Relaxed structures: C4F6

Hydrostatic pressure was applied to C4F6. The atoms and the lattice relaxed at each pressure.

C4F6 (R-3m), relaxed in HSE06+D3 (VASP):
{"group": "R-3m", "cell": {"a": 7.751, "c": 8.023}, "sites": [["C", "6c", 0, 0, 0.0743], ["C", "6c", 0, 0, 0.2562], ["F", "18h", 0.0932, 0.1864, 0.6835]]}

C4F6 (R-3m), relaxed in r2SCAN+D3(BJ) (our DFT code):
{"group": "R-3m", "cell": {"a": 7.696, "c": 7.969}, "sites": [["C", "6c", 0, 0, 0.075], ["C", "6c", 0, 0, 0.2581], ["F", "18h", 0.0938, 0.1876, 0.6812]]}

C4F6 (R-3m), relaxed in LDA (SIESTA):
{"group": "R-3m", "cell": {"a": 7.156, "c": 7.758}, "sites": [["C", "6c", 0, 0, 0.0793], ["C", "6c", 0, 0, 0.2688], ["F", "18h", 0.1018, 0.2036, 0.669]]}

C4F6 (R-3m), at 1.5 GPa, relaxed in HSE06+D3 (VASP):
{"group": "R-3m", "cell": {"a": 7.402, "c": 7.808}, "sites": [["C", "6c", 0, 0, 0.0762], ["C", "6c", 0, 0, 0.2625], ["F", "18h", 0.0975, 0.195, 0.6756]]}

C4F6 (R-3m), at 1.5 GPa, relaxed in rVV10 (our DFT code):
{"group": "R-3m", "cell": {"a": 7.308, "c": 7.776}, "sites": [["C", "6c", 0, 0, 0.0772], ["C", "6c", 0, 0, 0.2644], ["F", "18h", 0.1003, 0.2007, 0.6719]]}

C4F6 (R-3m), at 1.5 GPa, relaxed in r2SCAN+D3(BJ) (our DFT code):
{"group": "R-3m", "cell": {"a": 7.332, "c": 7.753}, "sites": [["C", "6c", 0, 0, 0.0769], ["C", "6c", 0, 0, 0.2644], ["F", "18h", 0.0984, 0.1968, 0.6732]]}

C4F6 (R-3m), at 1.5 GPa, relaxed in LDA (SIESTA):
{"group": "R-3m", "cell": {"a": 7.01, "c": 7.632}, "sites": [["C", "6c", 0, 0, 0.0805], ["C", "6c", 0, 0, 0.2725], ["F", "18h", 0.1039, 0.2078, 0.6644]]}

C4F6 (R-3m), at 3 GPa, relaxed in HSE06+D3 (VASP):
{"group": "R-3m", "cell": {"a": 7.213, "c": 7.684}, "sites": [["C", "6c", 0, 0, 0.0773], ["C", "6c", 0, 0, 0.2661], ["F", "18h", 0.1, 0.2, 0.671]]}

C4F6 (R-3m), at 3 GPa, relaxed in rVV10 (our DFT code):
{"group": "R-3m", "cell": {"a": 7.152, "c": 7.672}, "sites": [["C", "6c", 0, 0, 0.0782], ["C", "6c", 0, 0, 0.2673], ["F", "18h", 0.1025, 0.2049, 0.6682]]}

C4F6 (R-3m), at 3 GPa, relaxed in r2SCAN+D3(BJ) (our DFT code):
{"group": "R-3m", "cell": {"a": 7.157, "c": 7.64}, "sites": [["C", "6c", 0, 0, 0.0779], ["C", "6c", 0, 0, 0.2677], ["F", "18h", 0.1008, 0.2015, 0.6691]]}

C4F6 (R-3m), at 3 GPa, relaxed in LDA (SIESTA):
{"group": "R-3m", "cell": {"a": 6.901, "c": 7.551}, "sites": [["C", "6c", 0, 0, 0.0812], ["C", "6c", 0, 0, 0.2748], ["F", "18h", 0.1055, 0.2109, 0.6616]]}

C4F6 (R-3m), at 4.5 GPa, relaxed in HSE06+D3 (VASP):
{"group": "R-3m", "cell": {"a": 7.087, "c": 7.603}, "sites": [["C", "6c", 0, 0, 0.078], ["C", "6c", 0, 0, 0.2683], ["F", "18h", 0.1017, 0.2034, 0.6682]]}

C4F6 (R-3m), at 4.5 GPa, relaxed in rVV10 (our DFT code):
{"group": "R-3m", "cell": {"a": 7.042, "c": 7.596}, "sites": [["C", "6c", 0, 0, 0.0789], ["C", "6c", 0, 0, 0.2694], ["F", "18h", 0.104, 0.208, 0.6656]]}

C4F6 (R-3m), at 4.5 GPa, relaxed in r2SCAN+D3(BJ) (our DFT code):
{"group": "R-3m", "cell": {"a": 7.038, "c": 7.56}, "sites": [["C", "6c", 0, 0, 0.0787], ["C", "6c", 0, 0, 0.2699], ["F", "18h", 0.1024, 0.2048, 0.6663]]}

C4F6 (R-3m), at 4.5 GPa, relaxed in LDA (SIESTA):
{"group": "R-3m", "cell": {"a": 6.821, "c": 7.489}, "sites": [["C", "6c", 0, 0, 0.0818], ["C", "6c", 0, 0, 0.2766], ["F", "18h", 0.1066, 0.2133, 0.6595]]}

C4F6 (R-3m), at 6 GPa, relaxed in HSE06+D3 (VASP):
{"group": "R-3m", "cell": {"a": 6.99, "c": 7.541}, "sites": [["C", "6c", 0, 0, 0.0786], ["C", "6c", 0, 0, 0.27], ["F", "18h", 0.1031, 0.2061, 0.6661]]}

C4F6 (R-3m), at 6 GPa, relaxed in rVV10 (our DFT code):
{"group": "R-3m", "cell": {"a": 6.957, "c": 7.535}, "sites": [["C", "6c", 0, 0, 0.0794], ["C", "6c", 0, 0, 0.2711], ["F", "18h", 0.1052, 0.2104, 0.6636]]}

C4F6 (R-3m), at 6 GPa, relaxed in r2SCAN+D3(BJ) (our DFT code):
{"group": "R-3m", "cell": {"a": 6.947, "c": 7.497}, "sites": [["C", "6c", 0, 0, 0.0792], ["C", "6c", 0, 0, 0.2716], ["F", "18h", 0.1037, 0.2074, 0.6642]]}

C4F6 (R-3m), at 6 GPa, relaxed in LDA (SIESTA):
{"group": "R-3m", "cell": {"a": 6.756, "c": 7.436}, "sites": [["C", "6c", 0, 0, 0.0823], ["C", "6c", 0, 0, 0.278], ["F", "18h", 0.1076, 0.2152, 0.6579]]}
